Crystal record: InAl2Te3 (C2/m)

This crystal was derived from GaAl2Te3 (C2/m) by replacing Ga by In.

Method
Our DFT code relaxed the cell in r2SCAN+D3(BJ), with our DFT code's soft PAW datasets, plane waves to 500 eV, Gaussian smearing of 0.02 eV. A copy was also relaxed with the hybrid HSE06+D3(BJ) (our DFT code) and rVV10 (our DFT code).

Computing times, on virtual CPUs of a shared AMD EPYC server
Method | k-points | One run
r2SCAN+D3(BJ) (our DFT code) | 6×6×2 | 1.7 min on 1 CPU
rVV10 (our DFT code) | 6×6×2 | 71 s on 1 CPU
r2SCAN+D4 (our DFT code) | 6×6×2 | 56 s on 1 CPU
rMGGAC (VASP) | 6×6×2 | not given
HSE06+D3(BJ) (our DFT code) | 5×5×2 | 72 s on 4 CPUs
One run is the wall time to compute the 12-atom cell from scratch, at fixed geometry with those k-points, plus any analysis of its bands, orbitals and charges, which differs between methods. Semilocal runs correct the energies, forces and stresses of HSE06+D3(BJ) (our DFT code) for a coarse k-mesh, and a single run's time leaves them out.

Spin-orbit coupling is left out of the properties listed below, though the crystal holds Te. HSE06+D3(BJ) (our DFT code): In tests on layered crystals, this functional made a layer's own lattice about 1% too small, and put the layers about 3% too close. The HSE06+D3(BJ) k-mesh is coarse, which can put its gap about 0.05 eV off.

Structure
The crystal is monoclinic (C2/m). Its primitive cell in POSCAR format:
InAl2Te3
1.0
0 -4.1417 0
-9.2204 2.0708 -0.0287
3.0525 0 -10.3673
Al In Te
4 2 6
Direct
0.8701 0.7403 0.5752
0.1299 0.2597 0.4248
0.5651 0.1303 0.0809
0.4349 0.8697 0.9191
0.7574 0.5149 0.6823
0.2426 0.4851 0.3177
0.8485 0.6971 0.9476
0.1515 0.3029 0.0524
0.8496 0.6992 0.3254
0.1504 0.3008 0.6746
0.5428 0.0855 0.3201
0.4572 0.9145 0.6799

Properties
Property | r2SCAN+D3(BJ) | HSE06+D3(BJ) | rVV10
Band gap (eV) | 1.60 | 1.58 | 0.95
Formation energy (eV/atom) | −0.435 | −0.382 | −0.344
Volume per atom (Å³) | 33.02 | 30.65 | 33.60
Bulk modulus (GPa) | n/a | 28 | 23
Harmonic-mean electron mass (m_e) | 0.413 | 0.329 | 0.187
Harmonic-mean hole mass (m_e) | 0.47 | 0.40 | 0.40

In r2SCAN+D3(BJ) the valence edge is mainly Te p.

Stability
At 0 K, r2SCAN+D3(BJ) finds no imaginary vibration at the zone centre.